Relaxed structures: NaZnP

Films of NaZnP with (100) faces were cut to different thicknesses. Each has the bulk's composition, and bare surfaces. Indices refer to the conventional cell of the ordered crystal (P4/nmm). The in-plane lattice was held at the bulk's, and all atoms relaxed.

The (100) surface of NaZnP (P4/nmm), 6.0 Å film, relaxed in PBEsol (GPAW):
9
Lattice="4.0055 0 0 0 6.85 0 0 0 17.0077" pbc="T T F"
P 0 5.55 6.356
Na 0 2.517 6.52
Zn 2.003 6.625 6.642
P 2.003 1.513 8.504
Na 2.003 4.383 8.504
Zn 0 6.802 8.504
Zn 2.003 6.625 10.366
Na 0 2.517 10.487
P 0 5.55 10.651

The (100) surface of NaZnP (P4/nmm), 8.0 Å film, relaxed in PBEsol (GPAW):
12
Lattice="4.0055 0 0 0 6.85 0 0 0 19.0115" pbc="T T F"
Na 0 2.456 6.503
P 0 5.361 6.529
Zn 2.003 6.501 6.651
P 2.003 1.427 8.377
Zn 0 6.796 8.522
Na 2.003 4.354 8.612
Na 0 2.496 10.4
Zn 2.003 0.054 10.489
P 0 5.423 10.635
Zn 0 0.349 12.361
P 2.003 1.489 12.482
Na 2.003 4.394 12.509

The (100) surface of NaZnP (P4/nmm), 10.0 Å film, relaxed in PBEsol (GPAW):
15
Lattice="4.0055 0 0 0 6.85 0 0 0 21.0153" pbc="T T F"
P 0 5.482 6.426
Na 0 2.529 6.505
Zn 2.003 6.592 6.649
P 2.003 1.498 8.445
Zn 0 6.845 8.482
Na 2.003 4.398 8.555
Zn 2.003 0.039 10.508
Na 0 2.439 10.508
P 0 5.467 10.508
Na 2.003 4.398 12.46
Zn 0 6.845 12.533
P 2.003 1.498 12.571
Zn 2.003 6.592 14.366
Na 0 2.529 14.51
P 0 5.482 14.589

The (100) surface of NaZnP (P4/nmm), 12.0 Å film, relaxed in PBEsol (GPAW):
18
Lattice="4.0055 0 0 0 6.85 0 0 0 23.0192" pbc="T T F"
Na 0 2.448 6.496
P 0 5.376 6.502
Zn 2.003 6.51 6.654
P 2.003 1.426 8.401
Zn 0 6.782 8.516
Na 2.003 4.326 8.581
Na 0 2.41 10.46
Zn 2.003 6.838 10.478
P 0 5.398 10.578
P 2.003 1.452 12.441
Zn 0 0.012 12.542
Na 2.003 4.44 12.559
Na 0 2.524 14.438
Zn 2.003 0.068 14.504
P 0 5.424 14.619
Zn 0 0.34 16.365
P 2.003 1.474 16.518
Na 2.003 4.402 16.523
